Relaxed structures: TiPd3

In TiPd3, one Ti atom in 12 (site 2 of 2) was replaced by Fe, Sb or Au. All runs used one cell of 48 atoms, in which the atoms and the lattice relaxed.

TiPd3 (P63/mmc), relaxed in r2SCAN+rVV10:
{"group": "P6_3/mmc", "cell": {"a": 5.486, "c": 8.956}, "sites": [["Pd", "6g", 0, 0.5, 0], ["Pd", "6h", 0.1665, 0.333, 0.25], ["Ti", "2a", 0, 0, 0], ["Ti", "2d", "1/3", "2/3", 0.75]]}

Fe substituting for Ti (site 2 of 2) in TiPd3 (P63/mmc), 1 in 12, spin-polarized, relaxed in r2SCAN:
{"group": "P-62m", "cell": {"a": 9.54, "c": 8.97}, "sites": [["Fe", "1b", 0, 0, 0.5], ["Pd", "3f", 0, 0.1672, 0], ["Pd", "3g", 0, 0.4998, 0.5], ["Pd", "6i", 0, 0.8325, 0.248], ["Pd", "6j", 0.1664, 0.5, 0], ["Pd", "6k", 0.1668, 0.3337, 0.5], ["Pd", "12l", 0.1667, 0.6664, 0.25], ["Ti", "2d", "1/3", "2/3", 0.5], ["Ti", "3f", 0, 0.6693, 0], ["Ti", "6i", 0, 0.3331, 0.2506]]}

Fe substituting for Ti (site 2 of 2) in TiPd3 (P63/mmc), 1 in 12, spin-polarized, relaxed in PBEsol:
{"group": "P-62m", "cell": {"a": 9.475, "c": 8.907}, "sites": [["Fe", "1b", 0, 0, 0.5], ["Pd", "3f", 0, 0.1668, 0], ["Pd", "3g", 0, 0.5, 0.5], ["Pd", "6i", 0, 0.833, 0.2493], ["Pd", "6j", 0.1666, 0.5003, 0], ["Pd", "6k", 0.1666, 0.8331, 0.5], ["Pd", "12l", 0.1667, 0.6666, 0.25], ["Ti", "2d", "1/3", "2/3", 0.5], ["Ti", "3f", 0, 0.6689, 0], ["Ti", "6i", 0, 0.3331, 0.2505]]}

Fe substituting for Ti (site 2 of 2) in TiPd3 (P63/mmc), 1 in 12, spin-polarized, relaxed in r2SCAN+rVV10:
{"group": "P-62m", "cell": {"a": 9.503, "c": 8.937}, "sites": [["Fe", "1b", 0, 0, 0.5], ["Pd", "3f", 0, 0.167, 0], ["Pd", "3g", 0, 0.4998, 0.5], ["Pd", "6i", 0, 0.8327, 0.2484], ["Pd", "6j", 0.1665, 0.5001, 0], ["Pd", "6k", 0.1668, 0.8332, 0.5], ["Pd", "12l", 0.1667, 0.6665, 0.25], ["Ti", "2d", "1/3", "2/3", 0.5], ["Ti", "3f", 0, 0.6691, 0], ["Ti", "6i", 0, 0.3331, 0.2505]]}

Sb substituting for Ti (site 2 of 2) in TiPd3 (P63/mmc), 1 in 12, relaxed in r2SCAN:
{"group": "P-62m", "cell": {"a": 9.568, "c": 9.009}, "sites": [["Pd", "3f", 0, 0.8328, 0], ["Pd", "3g", 0, 0.5, 0.5], ["Pd", "6i", 0, 0.1709, 0.2444], ["Pd", "6j", 0.1667, 0.667, 0], ["Pd", "6k", 0.1691, 0.8304, 0.5], ["Pd", "12l", 0.1666, 0.5014, 0.2497], ["Sb", "1b", 0, 0, 0.5], ["Ti", "2d", "1/3", "2/3", 0.5], ["Ti", "3f", 0, 0.3317, 0], ["Ti", "6i", 0, 0.6636, 0.2476]]}

Sb substituting for Ti (site 2 of 2) in TiPd3 (P63/mmc), 1 in 12, relaxed in PBEsol:
{"group": "P-62m", "cell": {"a": 9.503, "c": 8.948}, "sites": [["Pd", "3f", 0, 0.4998, 0], ["Pd", "3g", 0, 0.8331, 0.5], ["Pd", "6i", 0, 0.1706, 0.2553], ["Pd", "6j", 0.1691, 0.3384, 0], ["Pd", "6k", 0.1669, 0.667, 0.5], ["Pd", "12l", 0.1666, 0.5013, 0.2503], ["Sb", "1a", 0, 0, 0], ["Ti", "2c", "1/3", "2/3", 0], ["Ti", "3g", 0, 0.3323, 0.5], ["Ti", "6i", 0, 0.6639, 0.2522]]}

Sb substituting for Ti (site 2 of 2) in TiPd3 (P63/mmc), 1 in 12, relaxed in r2SCAN+rVV10:
{"group": "P-62m", "cell": {"a": 9.531, "c": 8.975}, "sites": [["Pd", "3f", 0, 0.1671, 0], ["Pd", "3g", 0, 0.5001, 0.5], ["Pd", "6i", 0, 0.8293, 0.2446], ["Pd", "6j", 0.1667, 0.4997, 0], ["Pd", "6k", 0.1691, 0.3385, 0.5], ["Pd", "12l", 0.1666, 0.6653, 0.2497], ["Sb", "1b", 0, 0, 0.5], ["Ti", "2d", "1/3", "2/3", 0.5], ["Ti", "3f", 0, 0.668, 0], ["Ti", "6i", 0, 0.3362, 0.2477]]}

Au substituting for Ti (site 2 of 2) in TiPd3 (P63/mmc), 1 in 12, relaxed in r2SCAN:
{"group": "P-62m", "cell": {"a": 9.571, "c": 8.976}, "sites": [["Au", "1b", 0, 0, 0.5], ["Pd", "3f", 0, 0.8324, 0], ["Pd", "3g", 0, 0.5002, 0.5], ["Pd", "6i", 0, 0.1713, 0.244], ["Pd", "6j", 0.1663, 0.6669, 0], ["Pd", "6k", 0.17, 0.83, 0.5], ["Pd", "12l", 0.1666, 0.5017, 0.2494], ["Ti", "2d", "1/3", "2/3", 0.5], ["Ti", "3f", 0, 0.3299, 0], ["Ti", "6i", 0, 0.6666, 0.2507]]}

Au substituting for Ti (site 2 of 2) in TiPd3 (P63/mmc), 1 in 12, relaxed in PBEsol:
{"group": "P-62m", "cell": {"a": 9.503, "c": 8.92}, "sites": [["Au", "1b", 0, 0, 0.5], ["Pd", "3f", 0, 0.1673, 0], ["Pd", "3g", 0, 0.4999, 0.5], ["Pd", "6i", 0, 0.8291, 0.2444], ["Pd", "6j", 0.1665, 0.4998, 0], ["Pd", "6k", 0.1693, 0.83, 0.5], ["Pd", "12l", 0.1666, 0.6651, 0.2495], ["Ti", "2d", "1/3", "2/3", 0.5], ["Ti", "3f", 0, 0.6694, 0], ["Ti", "6i", 0, 0.333, 0.2507]]}

Au substituting for Ti (site 2 of 2) in TiPd3 (P63/mmc), 1 in 12, relaxed in r2SCAN+rVV10:
{"group": "P-62m", "cell": {"a": 9.532, "c": 8.943}, "sites": [["Au", "1b", 0, 0, 0.5], ["Pd", "3f", 0, 0.1674, 0], ["Pd", "3g", 0, 0.4998, 0.5], ["Pd", "6i", 0, 0.8289, 0.2442], ["Pd", "6j", 0.1664, 0.4995, 0], ["Pd", "6k", 0.1698, 0.8301, 0.5], ["Pd", "12l", 0.1666, 0.6649, 0.2495], ["Ti", "2d", "1/3", "2/3", 0.5], ["Ti", "3f", 0, 0.6699, 0], ["Ti", "6i", 0, 0.3333, 0.2507]]}
